Relaxed structures: Sr3Ca15BiTe17

A second Bi atom was put on Te sites at different distances from the first, in Bi-doped SrCa5Te6. All runs used one cell of 36 atoms, in which the atoms and the lattice relaxed.

Sr3Ca15BiTe17 (Cm), relaxed in r2SCAN (our DFT code):
{"group": "Cm", "cell": {"a": 15.133, "b": 13.633, "c": 12.894, "beta": 115.19}, "sites": [["Bi", "2a", 0.1659, 0.5, 0.0774], ["Ca", "2a", 0.0003, 0, 0.5003], ["Ca", "2a", 0.1662, 0.5, 0.8316], ["Ca", "2a", 0.3335, 0, 0.1667], ["Ca", "4b", 0.1659, 0.1654, 0.8331], ["Ca", "4b", 0.1674, 0.1676, 0.3336], ["Ca", "4b", 0.3334, 0.3327, 0.6667], ["Ca", "4b", 0.3352, 0.335, 0.1681], ["Ca", "4b", 0.4981, 0.167, 0.9988], ["Ca", "4b", 0.5, 0.1653, 0.4999], ["Sr", "2a", 0.1672, 0.5, 0.3345], ["Sr", "2a", 0.3332, 0, "2/3"], ["Sr", "2a", 0.4998, 0.5, 0.0003], ["Te", "2a", 0.0029, 0, 0.2567], ["Te", "2a", 0.1673, 0.5, 0.5886], ["Te", "2a", 0.3317, 0, 0.9211], ["Te", "2a", 0.333, 0, 0.4113], ["Te", "2a", 0.4991, 0.5, 0.7447], ["Te", "4b", 0.0026, 0.3294, 0.751], ["Te", "4b", 0.1635, 0.1704, 0.5812], ["Te", "4b", 0.1698, 0.1708, 0.0854], ["Te", "4b", 0.3302, 0.3294, 0.9142], ["Te", "4b", 0.3372, 0.3296, 0.4199], ["Te", "4b", 0.4968, 0.1703, 0.2483]]}

Sr3Ca15BiTe17 (Cm), relaxed in PBEsol (our DFT code):
{"group": "Cm", "cell": {"a": 14.922, "b": 13.438, "c": 12.714, "beta": 115.19}, "sites": [["Bi", "2a", 0.1657, 0.5, 0.0772], ["Ca", "2a", 0.0003, 0, 0.5002], ["Ca", "2a", 0.1663, 0.5, 0.8315], ["Ca", "2a", 0.3334, 0, 0.1666], ["Ca", "4b", 0.1659, 0.165, 0.8331], ["Ca", "4b", 0.1674, 0.1678, 0.3335], ["Ca", "4b", 0.3334, 0.3325, 0.6668], ["Ca", "4b", 0.3351, 0.3355, 0.1681], ["Ca", "4b", 0.4981, 0.1671, 0.9988], ["Ca", "4b", 0.4999, 0.1648, 0.4999], ["Sr", "2a", 0.1671, 0.5, 0.3344], ["Sr", "2a", 0.3332, 0, 0.6668], ["Sr", "2a", 0.4998, 0.5, 0.0003], ["Te", "2a", 0.0033, 0, 0.2569], ["Te", "2a", 0.1676, 0.5, 0.5886], ["Te", "2a", 0.3319, 0, 0.9212], ["Te", "2a", 0.3327, 0, 0.4112], ["Te", "2a", 0.4989, 0.5, 0.7446], ["Te", "4b", 0.0028, 0.3294, 0.751], ["Te", "4b", 0.1633, 0.1705, 0.5812], ["Te", "4b", 0.17, 0.1709, 0.0854], ["Te", "4b", 0.3301, 0.3293, 0.9142], ["Te", "4b", 0.3373, 0.3295, 0.4199], ["Te", "4b", 0.4966, 0.1704, 0.2483]]}

Sr3Ca15BiTe17 (Cm), relaxed in SG4 (VASP):
{"group": "Cm", "cell": {"a": 14.925, "b": 13.434, "c": 12.714, "beta": 115.18}, "sites": [["Bi", "2a", 0.1655, 0.5, 0.077], ["Ca", "2a", 0.0003, 0, 0.5002], ["Ca", "2a", 0.1663, 0.5, 0.8314], ["Ca", "2a", 0.3333, 0, 0.1666], ["Ca", "4b", 0.1659, 0.1648, 0.833], ["Ca", "4b", 0.1674, 0.168, 0.3335], ["Ca", "4b", 0.3335, 0.3324, 0.6668], ["Ca", "4b", 0.3353, 0.3358, 0.1682], ["Ca", "4b", 0.4979, 0.1672, 0.9988], ["Ca", "4b", 0.4999, 0.1645, 0.4999], ["Sr", "2a", 0.1672, 0.5, 0.3345], ["Sr", "2a", 0.3332, 0, 0.6668], ["Sr", "2a", 0.4999, 0.5, 0.0003], ["Te", "2a", 0.0036, 0, 0.2571], ["Te", "2a", 0.1677, 0.5, 0.5887], ["Te", "2a", 0.3319, 0, 0.9213], ["Te", "2a", 0.3325, 0, 0.4111], ["Te", "2a", 0.4987, 0.5, 0.7445], ["Te", "4b", 0.0029, 0.3294, 0.7511], ["Te", "4b", 0.1632, 0.1706, 0.5812], ["Te", "4b", 0.1701, 0.1711, 0.0854], ["Te", "4b", 0.3299, 0.3293, 0.9142], ["Te", "4b", 0.3375, 0.3295, 0.42], ["Te", "4b", 0.4964, 0.1704, 0.2483]]}

Sr3Ca15Bi2Te16 (P1), close pair, relaxed in r2SCAN (our DFT code):
36
Lattice="-1.3983 -6.7026 -7.5899 -1.4003 6.6761 -7.5655 10.5613 -0.0149 -7.4633" pbc="T T T"
Ca 6.436 2.087 -18.849
Bi 7.896 -0.614 -16.991
Te 7.784 4.356 -16.963
Bi 7.811 -3.859 -16.95
Sr 9.153 -6.595 -15.096
Ca 5.137 -4.349 -15.114
Sr 5.15 -0.169 -15.118
Ca 1.227 2.172 -15.083
Te 6.49 2.165 -13.265
Te 2.568 -4.368 -13.187
Te 2.489 -0.079 -13.188
Te 2.562 4.381 -13.174
Te -1.365 2.167 -13.079
Te 6.576 -2.304 -13.026
Ca 7.643 4.461 -11.582
Ca -0.068 -4.341 -11.332
Ca 3.926 -2.232 -11.26
Ca -0.053 -0.157 -11.334
Ca 7.824 0.024 -11.303
Ca 3.835 2.15 -11.336
Ca -0.075 4.452 -11.278
Te 1.275 -6.654 -9.502
Te 1.178 2.199 -9.472
Te 5.069 4.392 -9.524
Te 5.223 -4.488 -9.438
Te 1.345 -2.292 -9.385
Te 5.317 0.035 -9.425
Ca 6.543 -2.263 -7.562
Ca 2.537 4.448 -7.585
Sr 2.63 0.025 -7.497
Ca -1.364 2.16 -7.544
Ca -1.177 -2.234 -7.234
Te -0.059 4.424 -5.771
Te 7.788 0.062 -5.7
Te -0.041 0.076 -5.493
Ca 5.238 0.023 -3.766

Sr3Ca15Bi2Te16 (P1), close pair, relaxed in PBEsol (our DFT code):
36
Lattice="-1.3828 -6.6001 -7.488 -1.3857 6.5765 -7.4659 10.4128 -0.0144 -7.3576" pbc="T T T"
Ca 6.347 2.041 -18.582
Bi 7.786 -0.597 -16.761
Bi 7.692 -3.797 -16.718
Te 7.667 4.291 -16.736
Sr 9.013 -6.49 -14.897
Ca 5.05 -4.273 -14.903
Sr 5.07 -0.173 -14.914
Ca 1.202 2.139 -14.876
Te 6.386 2.124 -13.087
Te 2.526 -4.287 -13.005
Te 2.45 -0.089 -13.017
Te 2.52 4.315 -12.994
Te -1.346 2.125 -12.898
Te 6.491 -2.269 -12.841
Ca 7.521 4.4 -11.437
Ca -0.066 -4.271 -11.181
Ca -0.046 -0.159 -11.187
Ca 3.776 2.107 -11.187
Ca 3.873 -2.19 -11.099
Ca 7.722 0.039 -11.132
Ca -0.079 4.392 -11.129
Te 1.254 -6.547 -9.375
Te 1.158 2.164 -9.352
Te 4.995 4.324 -9.406
Te 5.144 -4.423 -9.307
Te 5.239 0.04 -9.287
Te 1.317 -2.255 -9.249
Ca 6.447 -2.231 -7.456
Ca -1.361 2.116 -7.459
Ca 2.491 4.38 -7.489
Sr 2.59 0.03 -7.39
Ca -1.157 -2.2 -7.122
Te -0.075 4.357 -5.694
Te 7.67 0.072 -5.629
Te -0.038 0.088 -5.415
Ca 5.164 0.027 -3.716

Sr3Ca15Bi2Te16 (C2/m), middle pair, relaxed in r2SCAN (our DFT code):
{"group": "C2/m", "cell": {"a": 15.157, "b": 13.654, "c": 12.879, "beta": 115.11}, "sites": [["Bi", "4i", 0.0009, 0.5, 0.2559], ["Ca", "2d", 0, 0.5, 0.5], ["Ca", "4g", 0, 0.1674, 0], ["Ca", "4h", 0, 0.1651, 0.5], ["Ca", "4i", 0.1661, 0, 0.8331], ["Ca", "8j", 0.1687, 0.3341, 0.8347], ["Ca", "8j", 0.1688, 0.3319, 0.3342], ["Sr", "2b", 0, 0.5, 0], ["Sr", "4i", 0.1664, 0, 0.3331], ["Te", "4i", 0.1648, 0, 0.0772], ["Te", "4i", 0.1659, 0, 0.5881], ["Te", "8j", 0.003, 0.1707, 0.7519], ["Te", "8j", 0.1636, 0.3296, 0.5813], ["Te", "8j", 0.17, 0.3299, 0.0856]]}

Sr3Ca15Bi2Te16 (started in C2/m), middle pair, relaxed in PBEsol (our DFT code):
{"group": "Cm", "cell": {"a": 14.944, "b": 13.457, "c": 12.697, "beta": 115.1}, "sites": [["Bi", "2a", 0.1654, 0.5, 0.0774], ["Bi", "2a", 0.168, 0.5, 0.5896], ["Ca", "2a", 0.0006, 0, 0.5003], ["Ca", "2a", 0.1667, 0.5, 0.8335], ["Ca", "2a", 0.3327, 0, 0.1663], ["Ca", "4b", 0.1667, 0.1676, 0.3333], ["Ca", "4b", 0.1667, 0.1646, 0.8333], ["Ca", "4b", 0.3355, 0.3344, 0.1681], ["Ca", "4b", 0.3357, 0.3315, 0.6677], ["Ca", "4b", 0.4977, 0.1685, 0.999], ["Ca", "4b", 0.4978, 0.1656, 0.4986], ["Sr", "2a", 0.0003, 0, 0.0002], ["Sr", "2a", 0.1667, 0.5, 0.3334], ["Sr", "2a", 0.333, 0, 0.6664], ["Te", "2a", 0.0003, 0, 0.745], ["Te", "2a", 0.0021, 0, 0.2562], ["Te", "2a", 0.3312, 0, 0.4104], ["Te", "2a", 0.333, 0, 0.9216], ["Te", "4b", 0.0035, 0.3297, 0.7522], ["Te", "4b", 0.1634, 0.1709, 0.5815], ["Te", "4b", 0.1699, 0.1709, 0.0852], ["Te", "4b", 0.3299, 0.3297, 0.9145], ["Te", "4b", 0.3368, 0.33, 0.419], ["Te", "4b", 0.4966, 0.17, 0.2477]]}

Sr3Ca15Bi2Te16 (C2/m), middle pair, relaxed in SG4 (VASP):
{"group": "C2/m", "cell": {"a": 14.945, "b": 13.456, "c": 12.699, "beta": 115.1}, "sites": [["Bi", "4i", 0.0015, 0.5, 0.2562], ["Ca", "2d", 0, 0.5, 0.5], ["Ca", "4g", 0, 0.1678, 0], ["Ca", "4h", 0, 0.1643, 0.5], ["Ca", "4i", 0.166, 0, 0.833], ["Ca", "8j", 0.1689, 0.3346, 0.8348], ["Ca", "8j", 0.1691, 0.3313, 0.3344], ["Sr", "2b", 0, 0.5, 0], ["Sr", "4i", 0.1663, 0, 0.3331], ["Te", "4i", 0.1644, 0, 0.077], ["Te", "4i", 0.1665, 0, 0.5884], ["Te", "8j", 0.0034, 0.1711, 0.7519], ["Te", "8j", 0.163, 0.3297, 0.581], ["Te", "8j", 0.1702, 0.3301, 0.0857]]}

Sr3Ca15Bi2Te16 (P1), far pair, spin-polarized, relaxed in r2SCAN (our DFT code):
36
Lattice="-1.3345 -6.9084 -7.3184 -1.3206 6.9173 -7.3285 10.645 0.0165 -7.3259" pbc="T T T"
Sr 7.992 0.025 -21.95
Te 5.298 -0.009 -20.078
Bi 8.054 0.017 -16.526
Sr 5.264 0.03 -14.702
Ca 5.33 4.617 -14.659
Ca 5.383 -4.594 -14.598
Ca 1.288 -2.229 -14.596
Bi 2.688 -4.543 -12.758
Te 6.723 -2.288 -12.834
Te 2.616 0.065 -12.79
Te -1.283 2.346 -12.755
Te 6.683 2.346 -12.831
Te 2.697 4.528 -12.797
Te -1.338 -2.296 -12.714
Ca 7.944 -4.554 -10.974
Ca 4.059 -2.18 -11.024
Ca 7.982 0.015 -11.001
Ca 4.006 2.3 -10.974
Ca 7.923 4.578 -10.956
Ca 4.011 6.842 -11.011
Ca 0.095 0.033 -10.942
Te 5.238 -4.524 -9.241
Te 1.349 -2.388 -9.24
Te 9.282 -2.304 -9.186
Te 5.389 0.035 -9.157
Te 9.281 2.326 -9.187
Te 1.357 2.393 -9.138
Te 5.259 4.528 -9.144
Ca -1.28 -2.371 -7.364
Ca 2.65 -4.593 -7.344
Sr 2.64 -0.054 -7.309
Ca -1.286 2.385 -7.338
Te -0.096 -0.022 -5.502
Ca 1.329 -2.282 -3.656
Ca 1.262 2.262 -3.696
Te 2.708 0.011 -1.878

Sr3Ca15Bi2Te16 (P1), far pair, spin-polarized, relaxed in PBEsol (our DFT code) (doubtful):
36
Lattice="-1.33 -6.7349 -7.3018 -1.2977 6.7514 -7.3226 10.4227 0.0363 -7.2943" pbc="T T T"
Ca 6.494 2.273 -18.279
Te 0.029 0.028 -16.47
Bi 7.872 0.037 -16.47
Ca 5.211 -4.44 -14.603
Sr 5.184 0.038 -14.612
Ca 5.207 4.519 -14.619
Sr 9.117 6.783 -14.604
Te 6.554 -2.25 -12.758
Te 2.54 0.032 -12.765
Te 2.628 4.463 -12.767
Bi 2.599 -4.412 -12.728
Te -1.305 -2.271 -12.732
Te 6.536 2.329 -12.75
Ca 3.954 -2.16 -10.956
Ca 0.017 0.033 -10.977
Ca 3.902 2.255 -10.957
Ca 7.788 4.551 -10.961
Ca 3.922 6.739 -10.954
Ca 7.806 0.033 -10.95
Te 5.158 -4.418 -9.165
Te 1.285 -2.302 -9.22
Te 9.08 -2.255 -9.153
Te 1.278 2.323 -9.172
Te 9.086 2.328 -9.157
Te 5.168 4.465 -9.152
Te 5.258 0.042 -9.14
Ca 2.593 -4.467 -7.311
Ca -1.291 -2.26 -7.313
Sr 2.564 -0.007 -7.314
Ca -1.292 2.274 -7.307
Ca 2.582 4.526 -7.321
Te 0.022 -4.436 -5.452
Te -0.079 -0.007 -5.45
Te 7.745 0.028 -5.448
Ca 1.254 2.202 -3.652
Ca 1.292 -2.215 -3.647
